Relaxed structures: Co4Ti3Al

In Co4Ti3Al, one Al atom in 4 was replaced by Ge or Sn. All runs used one cell of 32 atoms, in which the atoms and the lattice relaxed.

Ge substituting for Al in Co4Ti3Al (Im-3m), 1 in 4, spin-polarized, relaxed in PBEsol (VASP):
{"group": "Fm-3m", "cell": {"a": 11.638}, "sites": [["Al", "4a", 0, 0, 0], ["Al", "8c", 0.25, 0.25, 0.25], ["Co", "32f", 0.1242, 0.1242, 0.3758], ["Co", "32f", 0.1251, 0.1251, 0.1251], ["Ge", "4b", 0, 0, 0.5], ["Ti", "24d", 0, 0.25, 0.25], ["Ti", "24e", 0, 0, 0.2491]]}

Sn substituting for Al in Co4Ti3Al (Im-3m), 1 in 4, spin-polarized, relaxed in PBEsol (VASP):
{"group": "Fm-3m", "cell": {"a": 11.699}, "sites": [["Al", "4a", 0, 0, 0], ["Al", "8c", 0.25, 0.25, 0.25], ["Co", "32f", 0.1248, 0.1248, 0.1248], ["Co", "32f", 0.1281, 0.1281, 0.3719], ["Sn", "4b", 0, 0, 0.5], ["Ti", "24d", 0, 0.25, 0.25], ["Ti", "24e", 0, 0, 0.2468]]}
